Computed properties of Li2PbI4 (Imma)

This crystal was derived from Na2PbI4 (Cmmm) by rearranging the Na and Pb atoms into a pattern of space group Imma, then replacing Na by Li.

Method
PBEsol: plane-wave DFT (VASP), gave the structure
HSE06: hybrid DFT (VASP), relaxed for itself
PET-OMat-S: machine-learned potential, relaxed for itself

Computing times, on virtual CPUs of a shared Intel Xeon server
Method | k-points | One run
PBEsol (VASP) | 4×4×4 | not given
r2SCAN (GPAW) | 4×4×4 | 13 min on 8 CPUs
HSE06 (VASP) | 2×2×2 | not given
PET-OMat-S | n/a | under 1 s on 1 CPU
One run is the wall time to compute the 14-atom cell from scratch, at fixed geometry with those k-points, plus any analysis of its bands, orbitals and charges, which differs between methods. Semilocal runs correct the energies, forces and stresses of HSE06 (VASP) for a coarse k-mesh, and a single run's time leaves them out.

A machine-learned potential finds that this structure, once disturbed, distorts and gains at least 21 meV per atom. Spin-orbit coupling is left out of the properties listed below, though the crystal holds I and Pb. The formation energy's elemental references include the I2 molecule. The HSE06 k-mesh is coarse, which can put its gap about 0.05 eV off.

Structure
The crystal is orthorhombic (Imma). Its primitive cell in extended XYZ format, in Å:
14
Lattice="9.0425 0 0 -4.5213 -6.1279 -4.3565 4.5213 6.1279 -4.3565" pbc="T T T"
Li -2.261 -3.064 -4.357
Li 6.782 3.064 -4.357
Li 4.521 0 -6.535
Li 4.521 0 -2.178
Pb 2.261 3.064 -4.357
Pb 2.261 -3.064 -4.357
I 2.569 0 0
I 2.396 0 -4.357
I 6.646 0 0
I 6.473 0 -4.357
I 9.043 3.029 -2.178
I 9.043 3.029 -6.535
I 0 -3.029 -2.178
I 0 -3.029 -6.535

Stability
At 0 K, PET-OMat-S finds it unstable, with imaginary vibration at the zone centre (down to 127i cm⁻¹).

Properties
Property | Method and value
Band gap (eV) | PBEsol gives 1.07, HSE06 gives 1.79
Formation energy (eV/atom) | PBEsol gives −1.075, HSE06 gives −1.078, PET-OMat-S gives −1.019
Volume per atom (Å³) | PBEsol gives 34.49, HSE06 gives 36.03, PET-OMat-S gives 36.78
Bulk modulus (GPa) | PBEsol gives 21

In PBEsol the gap is direct; the valence edge is mainly I p and Pb s; the conduction edge is mainly Pb p.